Crystal record: NdZnAl (P-62m)

NdZnAl was derived from NdCuAl (P-62m) by replacing Cu by Zn.

PBEsol: plane-wave DFT (VASP), gave the structure
PET-OMat-S: machine-learned potential, relaxed for itself
r2SCAN: meta-GGA DFT (VASP), relaxed for itself

Computing times, on virtual CPUs of a shared Intel Xeon server
Method | k-points | One run
PBEsol (VASP) | 6×6×8 | 2 min on 16 CPUs
v2-sregTM (VASP) | 6×6×8 | 29 min on 6 CPUs
r2SCAN (VASP) | 6×6×8 | 6.7 min on 16 CPUs
PET-OMat-S | n/a | under 1 s on 1 CPU
One run is the wall time to compute the 9-atom cell from scratch, at fixed geometry with those k-points, plus any analysis of its bands, orbitals and charges, which differs between methods.

In a related crystal, the density of states at E_F still moved on a denser k-mesh. PBEsol: Without U the 4f levels lie too near the Fermi level. r2SCAN: Without U the 4f levels lie too near the Fermi level. The density of states is a broadened average over interpolated bands, and can be 20% or more from the value at the Fermi level itself. The spins were started parallel, and another order may lie lower.

Hexagonal, P-62m (No. 189), with a = 7.054 Å, c = 4.324 Å
Al 3g (0, 0.7643, 1/2)
Zn 1a (0, 0, 0), 2d (1/3, 2/3, 1/2)
Nd 3f (0, 0.4260, 0)

Property | Method and value
Formation energy (eV/atom) | PBEsol gives −0.369, PET-OMat-S gives −0.404, r2SCAN gives −0.419
Spin moment per atom (μB) | PBEsol gives 1.26, r2SCAN gives 1.28
Volume per atom (Å³) | PBEsol gives 20.70, PET-OMat-S gives 21.97, r2SCAN gives 21.78
Bulk modulus (GPa) | PET-OMat-S gives 64
Density of states at E_F (states/eV per atom) | PBEsol gives 1.80, r2SCAN gives 1.07

It has no band gap in PBEsol, and the states at the Fermi level are mainly Nd f.

At 0 K, PET-OMat-S finds no imaginary vibration in a supercell of 18 atoms.